Relaxed structures: TaSiC2

A uniaxial stress strained TaSiC2 along [11-20]. Positive strain is tensile. Indices refer to the conventional cell of the ordered crystal (P3m1). The atoms and the rest of the lattice relaxed, so that the only stress is the imposed one.

TaSiC2 (P3m1), -1.5% uniaxial strain along [11-20], relaxed in LDA (VASP):
{"group": "Cm", "cell": {"a": 5.532, "b": 3.135, "c": 16.441, "beta": 90.2}, "sites": [["C", "2a", 0.1628, 0.5, 0.9433], ["C", "2a", 0.1702, 0.5, 0.2777], ["C", "2a", 0.3318, 0, 0.7927], ["C", "2a", 0.3347, 0, 0.459], ["C", "2a", 0.4989, 0.5, 0.1279], ["C", "2a", 0.4996, 0.5, 0.642], ["Si", "2a", 0.1643, 0.5, 0.8281], ["Si", "2a", 0.1672, 0.5, 0.1628], ["Si", "2a", 0.3321, 0, 0.6762], ["Ta", "2a", 0.0042, 0, 0.5118], ["Ta", "2a", 0.3395, 0, 0.3343], ["Ta", "2a", 0.4946, 0.5, 0.998]]}

TaSiC2 (P3m1), -3% uniaxial strain along [11-20], relaxed in LDA (VASP):
{"group": "Cm", "cell": {"a": 5.55, "b": 3.087, "c": 16.496, "beta": 90.39}, "sites": [["C", "2a", 0.1592, 0.5, 0.9428], ["C", "2a", 0.1736, 0.5, 0.2772], ["C", "2a", 0.3305, 0, 0.7926], ["C", "2a", 0.3362, 0, 0.4586], ["C", "2a", 0.4977, 0.5, 0.1278], ["C", "2a", 0.4993, 0.5, 0.6422], ["Si", "2a", 0.1621, 0.5, 0.8281], ["Si", "2a", 0.1677, 0.5, 0.1627], ["Si", "2a", 0.3308, 0, 0.6766], ["Ta", "2a", 0.0082, 0, 0.5125], ["Ta", "2a", 0.3453, 0, 0.3344], ["Ta", "2a", 0.4894, 0.5, 0.9983]]}

TaSiC2 (P3m1), -4.5% uniaxial strain along [11-20], relaxed in LDA (VASP):
{"group": "Cm", "cell": {"a": 5.565, "b": 3.039, "c": 16.556, "beta": 90.53}, "sites": [["C", "2a", 0.0003, 0, 0.6424], ["C", "2a", 0.1564, 0.5, 0.9422], ["C", "2a", 0.1753, 0.5, 0.2767], ["C", "2a", 0.3299, 0, 0.7926], ["C", "2a", 0.3383, 0, 0.4582], ["C", "2a", 0.4955, 0.5, 0.1277], ["Si", "2a", 0.1605, 0.5, 0.8281], ["Si", "2a", 0.1672, 0.5, 0.1627], ["Si", "2a", 0.3306, 0, 0.677], ["Ta", "2a", 0.0123, 0, 0.5132], ["Ta", "2a", 0.349, 0, 0.3345], ["Ta", "2a", 0.4849, 0.5, 0.9985]]}

TaSiC2 (P3m1), -4.5% uniaxial strain along [11-20], other dimensions held, relaxed in LDA (VASP):
{"group": "Cm", "cell": {"a": 5.512, "b": 3.039, "c": 16.389, "beta": 90.0}, "sites": [["C", "2a", 0.0023, 0, 0.6429], ["C", "2a", 0.1536, 0.5, 0.9421], ["C", "2a", 0.1751, 0.5, 0.2763], ["C", "2a", 0.3296, 0, 0.7926], ["C", "2a", 0.3417, 0, 0.4583], ["C", "2a", 0.4965, 0.5, 0.1277], ["Si", "2a", 0.1596, 0.5, 0.8279], ["Si", "2a", 0.1666, 0.5, 0.1624], ["Si", "2a", 0.3321, 0, 0.677], ["Ta", "2a", 0.0137, 0, 0.5135], ["Ta", "2a", 0.3468, 0, 0.3344], ["Ta", "2a", 0.4824, 0.5, 0.9986]]}
